Crystal record: Pb3Si3P8 (Pm)

This crystal was modelled from Ge3Si3N8 (Pm; itself made from Si3N4 by substitution) by replacing Ge by Pb, then replacing N by P.

How was it computed?
We optimised the atoms and lattice with plane-wave PBE in VASP, keeping the symmetry.

Computing times, on virtual CPUs of a shared server
Method | k-points | One run
PBE (VASP) | 4×9×4 | 2.2 min on 12 CPUs
One run is the wall time to compute the 14-atom cell from scratch, at fixed geometry with those k-points, plus any analysis of its bands, orbitals and charges, which differs between methods.

An atom moved by 2.7 Å as the cell relaxed, so its bonds may not be those that it was built with. The cell's proportions changed by 67% as it relaxed. A machine-learned potential finds that this structure, once disturbed, distorts and gains at least 145 meV per atom. The density of states is a broadened average over interpolated bands, and can be 20% or more from the value at the Fermi level itself. The formation energy's elemental references include orthorhombic P.

Where are the atoms?
The crystal is monoclinic (Pm). Its primitive cell in POSCAR format:
Pb3Si3P8
1.0
-11.5182 0 -3.2819
0 -3.3869 0
8.4224 0 11.5051
P Si Pb
8 3 3
Direct
0.2768 0 0.5621
0.5075 0.5 0.2285
0.7662 0 0.6019
0.5551 0.5 0.9985
0.0185 0.5 0.5873
0.0404 0 0.1863
0.4854 0.5 0.48
0.1208 0 0.0914
0.752 0.5 0.4871
0.319 0 0.436
0.3259 0.5 0.2344
0.6188 0 0.889
0.9642 0.5 0.3566
0.2494 0 0.8611

What is known of its stability?
In PBE it is unstable against its elements.

What does the calculation predict?
Property | PBE
Formation energy (eV/atom) | 0.131
Volume per atom (Å³) | 25.37
Density of states within 0.4 eV of E_F (states/eV per atom) | 0.26

It has no band gap in PBE, and the states at the Fermi level are mainly P p. Local-orbital optB88-vdW in the program SIESTA has no result, as its relaxation didn't settle in 14 steps. The machine-learned potential PET-MAD-S 1.6 has no result, as it relaxes the crystal to another structure.